Computed properties of LaPt4Zn2 (I4/mmm)

This crystal was derived from LaNi4Zn2 (I4/mmm) by replacing Ni by Pt.

How was it computed?
Structure relaxed by r2SCAN in our DFT code. Also run on that structure: the hybrid HSE06 (our DFT code). Relaxed separately: PBEsol (our DFT code).

Computing times, on virtual CPUs of a shared AMD EPYC server
Method | k-points | One run
r2SCAN (our DFT code) | 9×9×9 | 73 s on 1 CPU
PBEsol (our DFT code) | 9×9×9 | 49 s on 1 CPU
rMS-RPBEl (VASP) | 9×9×9 | not given
r2SCAN+rVV10 (our DFT code) | 9×9×9 | 44 s on 1 CPU
HSE06 (our DFT code) | 7×7×7 | 50 s on 6 CPUs
HSE12+SOC (our DFT code) | 7×7×7 | 4.2 min on 16 CPUs
One run is the wall time to compute the 7-atom cell from scratch, at fixed geometry with those k-points, plus any analysis of its bands, orbitals and charges, which differs between methods.

The resistivity is only the part that phonons cause in a perfect, ordered crystal, by the Boltzmann equation with harmonic phonons and no thermal expansion. In tests, half of 74 compounds measured 1.1 to 2 times r2SCAN's value, or 1.2 to 2.1 times PBEsol's, in part from their defects. A quarter measured more, carbides often several times as much, and a few about a third less than was computed. Spin-orbit coupling is left out, and can matter with Pt: in tests with Ta, W, Re, Ir and Pt, leaving it out put the resistivity 4 to 36% low. The mean over directions is the inverse of the mean conductivity, and is near a polycrystal's value. HSE06 tends to make a metal's bands too wide and its moments too large, so a GGA is often nearer to measurement. The density of states is a broadened average over interpolated bands, and can be 20% or more from the value at the Fermi level itself.

Where are the atoms?
{"space_group": "I4/mmm (No. 139)", "abc_angstrom": [6.775, 6.775, 5.307], "angles": [90, 90, 90], "sites": [["Pt", "8h", 0.297, 0.297, 0], ["Zn", "4d", 0, 0.5, 0.25], ["La", "2a", 0, 0, 0]]}

What is known of its stability?
At 0 K, r2SCAN finds no imaginary vibration in a supercell of 56 atoms.

What does the calculation predict?
Property | r2SCAN | HSE06 | PBEsol
Formation energy (eV/atom) | −0.721 | n/a | −0.628
Volume per atom (Å³) | 17.40 | n/a | 16.99
Resistivity from phonons at 300 K (mean over directions), in μΩ cm | 30.0 | n/a | 28.8
Bulk modulus (GPa) | n/a | n/a | 162
Density of states at E_F (states/eV per atom) | 0.45 | 0.36 | 0.50

It has no band gap in r2SCAN. It has none in HSE06 or HSE12+SOC either.